Relaxed structures: RuNiSi4

Films of RuNiSi4 with (11-20) faces were cut to different thicknesses. Each has the bulk's composition, and bare surfaces. Indices refer to the conventional cell of the ordered crystal (R-3m). On the cubic axes of the simpler crystal in which Ni and Ru aren't told apart, (11-20) is of the type {110}. The in-plane lattice was held at the bulk's, and all atoms relaxed.

The (11-20) surface of RuNiSi4 (R-3m), 3.9 Å film, relaxed in PBEsol (VASP):
12
Lattice="6.8328 0.0001 0 -2.1829 6.3229 0 0 0 14.931" pbc="T T F"
Ru -1.091 3.161 6.395
Ni 3.416 0 6.458
Si 3.337 2.382 6.537
Si 1.313 3.941 6.537
Si 5.594 0.784 6.72
Si -0.944 5.539 6.72
Si 0.147 2.378 8.211
Si 4.503 3.945 8.211
Si 2.404 0.779 8.394
Si 2.246 5.544 8.394
Ru 0 0 8.536
Ni 2.325 3.161 8.473

The (11-20) surface of RuNiSi4 (R-3m), 5.8 Å film, relaxed in PBEsol (VASP):
18
Lattice="6.8328 0.0001 0 -2.1829 6.3229 0 0 0 16.862" pbc="T T F"
Ru -1.091 3.161 6.446
Si 3.42 2.385 6.539
Si 1.229 3.938 6.539
Ni 3.416 0 6.607
Si 5.551 0.81 6.606
Si -0.901 5.513 6.606
Ru 0 0 8.431
Si 2.312 0.865 8.431
Si 0.044 2.472 8.431
Ni 2.325 3.161 8.431
Si 4.606 3.851 8.431
Si 2.338 5.458 8.431
Ni 3.416 0 10.255
Si 5.551 0.81 10.256
Si 3.42 2.385 10.323
Si 1.229 3.938 10.323
Si -0.901 5.513 10.256
Ru -1.091 3.161 10.416

The (11-20) surface of RuNiSi4 (R-3m), 7.7 Å film, relaxed in PBEsol (VASP):
24
Lattice="6.8328 0.0001 0 -2.1829 6.3229 0 0 0 18.793" pbc="T T F"
Ru -1.091 3.161 6.263
Si 3.372 2.381 6.489
Si 1.278 3.942 6.489
Ni 3.416 0 6.597
Si 5.606 0.789 6.615
Si -0.956 5.534 6.615
Si 0.075 2.464 8.212
Si 4.575 3.859 8.212
Si 2.316 0.819 8.447
Si 2.334 5.504 8.447
Ni 2.325 3.161 8.457
Ru 0 0 8.553
Ru -1.091 3.161 10.24
Ni 3.416 0 10.336
Si 3.425 2.343 10.346
Si 1.225 3.98 10.346
Si 5.667 0.698 10.581
Si -1.017 5.625 10.581
Si 0.135 2.372 12.178
Ni 2.325 3.161 12.196
Si 4.515 3.951 12.178
Si 2.37 0.781 12.304
Si 2.28 5.542 12.304
Ru 0 0 12.53
